Relaxed structures: Ge2Si

Biaxial strain was applied to Ge2Si in the (001) plane. Positive strain is tensile. The atoms and the rest of the lattice relaxed, so that the only stress is the imposed one.

Ge2Si (I41/amd), relaxed in PBEsol (GPAW):
{"group": "I4_1/amd", "origin": 2, "cell": {"a": 3.962, "c": 16.763}, "sites": [["Ge", "8e", 0, 0.25, 0.0431], ["Si", "4b", 0, 0.25, 0.375]]}

Ge2Si (I41/amd), relaxed in optB86b-vdW (VASP):
{"group": "I4_1/amd", "origin": 2, "cell": {"a": 3.998, "c": 16.926}, "sites": [["Ge", "8e", 0, 0.25, 0.0433], ["Si", "4b", 0, 0.25, 0.375]]}

Ge2Si (I41/amd), relaxed in LAK (VASP):
{"group": "I4_1/amd", "origin": 2, "cell": {"a": 4.011, "c": 17.008}, "sites": [["Ge", "8e", 0, 0.25, 0.0434], ["Si", "4b", 0, 0.25, 0.375]]}

Ge2Si (I41/amd), relaxed in PBE (CP2K):
{"group": "I4_1/amd", "origin": 2, "cell": {"a": 4.008, "c": 16.977}, "sites": [["Ge", "8e", 0, 0.25, 0.0433], ["Si", "4b", 0, 0.25, 0.375]]}

Ge2Si (I41/amd), +1% biaxial strain in the (001) plane, relaxed in PBEsol (GPAW):
{"group": "I4_1/amd", "origin": 2, "cell": {"a": 4.002, "c": 16.63}, "sites": [["Ge", "8e", 0, 0.25, 0.0431], ["Si", "4b", 0, 0.25, 0.375]]}

Ge2Si (I41/amd), +1% biaxial strain in the (001) plane, relaxed in optB86b-vdW (VASP):
{"group": "I4_1/amd", "origin": 2, "cell": {"a": 4.038, "c": 16.796}, "sites": [["Ge", "8e", 0, 0.25, 0.0433], ["Si", "4b", 0, 0.25, 0.375]]}

Ge2Si (I41/amd), +1% biaxial strain in the (001) plane, relaxed in LAK (VASP):
{"group": "I4_1/amd", "origin": 2, "cell": {"a": 4.051, "c": 16.899}, "sites": [["Ge", "8e", 0, 0.25, 0.2066], ["Si", "4a", 0, 0.25, 0.875]]}

Ge2Si (I41/amd), +1% biaxial strain in the (001) plane, relaxed in PBE (CP2K):
{"group": "I4_1/amd", "origin": 2, "cell": {"a": 4.048, "c": 16.86}, "sites": [["Ge", "8e", 0, 0.25, 0.0433], ["Si", "4b", 0, 0.25, 0.375]]}

Ge2Si (I41/amd), +2% biaxial strain in the (001) plane, relaxed in PBEsol (GPAW):
{"group": "I4_1/amd", "origin": 2, "cell": {"a": 4.041, "c": 16.494}, "sites": [["Ge", "8e", 0, 0.25, 0.2069], ["Si", "4a", 0, 0.25, 0.875]]}

Ge2Si (I41/amd), +2% biaxial strain in the (001) plane, relaxed in optB86b-vdW (VASP):
{"group": "I4_1/amd", "origin": 2, "cell": {"a": 4.078, "c": 16.663}, "sites": [["Ge", "8e", 0, 0.25, 0.0434], ["Si", "4b", 0, 0.25, 0.375]]}

Ge2Si (I41/amd), +2% biaxial strain in the (001) plane, relaxed in LAK (VASP):
{"group": "I4_1/amd", "origin": 2, "cell": {"a": 4.091, "c": 16.791}, "sites": [["Ge", "8e", 0, 0.25, 0.0434], ["Si", "4b", 0, 0.25, 0.375]]}

Ge2Si (I41/amd), +2% biaxial strain in the (001) plane, relaxed in PBE (CP2K):
{"group": "I4_1/amd", "origin": 2, "cell": {"a": 4.088, "c": 16.742}, "sites": [["Ge", "8e", 0, 0.25, 0.0433], ["Si", "4b", 0, 0.25, 0.375]]}

Ge2Si (I41/amd), +3% biaxial strain in the (001) plane, relaxed in PBEsol (GPAW):
{"group": "I4_1/amd", "origin": 2, "cell": {"a": 4.081, "c": 16.355}, "sites": [["Ge", "8e", 0, 0.25, 0.0431], ["Si", "4b", 0, 0.25, 0.375]]}

Ge2Si (I41/amd), +3% biaxial strain in the (001) plane, relaxed in optB86b-vdW (VASP):
{"group": "I4_1/amd", "origin": 2, "cell": {"a": 4.118, "c": 16.528}, "sites": [["Ge", "8e", 0, 0.25, 0.0434], ["Si", "4b", 0, 0.25, 0.375]]}

Ge2Si (I41/amd), +3% biaxial strain in the (001) plane, relaxed in LAK (VASP):
{"group": "I4_1/amd", "origin": 2, "cell": {"a": 4.131, "c": 16.683}, "sites": [["Ge", "8e", 0, 0.25, 0.0434], ["Si", "4b", 0, 0.25, 0.375]]}

Ge2Si (I41/amd), +3% biaxial strain in the (001) plane, relaxed in PBE (CP2K):
{"group": "I4_1/amd", "origin": 2, "cell": {"a": 4.128, "c": 16.622}, "sites": [["Ge", "8e", 0, 0.25, 0.0433], ["Si", "4b", 0, 0.25, 0.375]]}

Ge2Si (I41/amd), +3% biaxial strain in the (001) plane, other dimensions held, relaxed in PBEsol (GPAW):
{"group": "I4_1/amd", "origin": 2, "cell": {"a": 4.081, "c": 16.763}, "sites": [["Ge", "8e", 0, 0.25, 0.0431], ["Si", "4b", 0, 0.25, 0.375]]}

Ge2Si (I41/amd), +3% biaxial strain in the (001) plane, other dimensions held, relaxed in optB86b-vdW (VASP):
{"group": "I4_1/amd", "origin": 2, "cell": {"a": 4.118, "c": 16.926}, "sites": [["Ge", "8e", 0, 0.25, 0.0433], ["Si", "4b", 0, 0.25, 0.375]]}

Ge2Si (I41/amd), +3% biaxial strain in the (001) plane, other dimensions held, relaxed in LAK (VASP):
{"group": "I4_1/amd", "origin": 2, "cell": {"a": 4.131, "c": 17.008}, "sites": [["Ge", "8e", 0, 0.25, 0.0433], ["Si", "4b", 0, 0.25, 0.375]]}

Ge2Si (I41/amd), +3% biaxial strain in the (001) plane, other dimensions held, relaxed in PBE (CP2K):
{"group": "I4_1/amd", "origin": 2, "cell": {"a": 4.128, "c": 16.976}, "sites": [["Ge", "8e", 0, 0.25, 0.0433], ["Si", "4b", 0, 0.25, 0.375]]}
